Relaxed structures: SnGe3

In SnGe3, one Ge atom in 27 (next to 1 Ge and 3 Sn) was replaced by P, Sb or Bi. All runs used one cell of 36 atoms, in which the atoms and the lattice relaxed.

P substituting for Ge (next to 1 Ge and 3 Sn) in SnGe3 (P3m1), 1 in 27, relaxed in PBEsol:
{"group": "R3m", "cell": {"a": 12.471, "c": 20.535}, "sites": [["Ge", "3a", 0, 0, 0.0854], ["Ge", "3a", 0, 0, 0.3003], ["Ge", "3a", 0, 0, 0.6318], ["Ge", "3a", 0, 0, 0.7516], ["Ge", "3a", 0, 0, 0.9656], ["Ge", "9b", 0.2205, 0.1102, 0.5941], ["Ge", "9b", 0.2216, 0.1108, 0.9284], ["Ge", "9b", 0.2216, 0.4433, 0.9302], ["Ge", "18c", 0.0006, 0.3347, 0.2979], ["Ge", "18c", 0.0019, 0.335, 0.418], ["P", "3a", 0, 0, 0.4186], ["Sn", "9b", 0.2208, 0.1104, 0.1338], ["Sn", "9b", 0.221, 0.1105, 0.7997], ["Sn", "9b", 0.2216, 0.1108, 0.4642]]}

Sb substituting for Ge (next to 1 Ge and 3 Sn) in SnGe3 (P3m1), 1 in 27, relaxed in PBEsol:
{"group": "R3m", "cell": {"a": 12.551, "c": 20.664}, "sites": [["Ge", "3a", 0, 0, 0.2984], ["Ge", "3a", 0, 0, 0.4185], ["Ge", "3a", 0, 0, 0.6321], ["Ge", "3a", 0, 0, 0.7521], ["Ge", "3a", 0, 0, 0.9565], ["Ge", "9b", 0.2207, 0.4415, 0.5937], ["Ge", "9b", 0.2219, 0.4437, 0.9304], ["Ge", "9b", 0.2219, 0.111, 0.5953], ["Ge", "18c", 0.0003, 0.333, 0.6317], ["Ge", "18c", 0.0006, 0.3312, 0.418], ["Sb", "3a", 0, 0, 0.0853], ["Sn", "9b", 0.2146, 0.4292, 0.8022], ["Sn", "9b", 0.2214, 0.1107, 0.4665], ["Sn", "9b", 0.222, 0.4441, 0.4649]]}

Bi substituting for Ge (next to 1 Ge and 3 Sn) in SnGe3 (P3m1), 1 in 27, relaxed in PBEsol:
{"group": "R3m", "cell": {"a": 12.57, "c": 20.71}, "sites": [["Bi", "3a", 0, 0, 0.4184], ["Ge", "3a", 0, 0, 0.0855], ["Ge", "3a", 0, 0, 0.2863], ["Ge", "3a", 0, 0, 0.6317], ["Ge", "3a", 0, 0, 0.7519], ["Ge", "3a", 0, 0, 0.9656], ["Ge", "9b", 0.2205, 0.441, 0.9261], ["Ge", "9b", 0.2215, 0.443, 0.2645], ["Ge", "9b", 0.2221, 0.1111, 0.9288], ["Ge", "18c", 0.0001, 0.3342, 0.6319], ["Ge", "18c", 0.0005, 0.3312, 0.7513], ["Sn", "9b", 0.2124, 0.4249, 0.137], ["Sn", "9b", 0.2215, 0.1108, 0.7999], ["Sn", "9b", 0.2217, 0.4434, 0.7975]]}
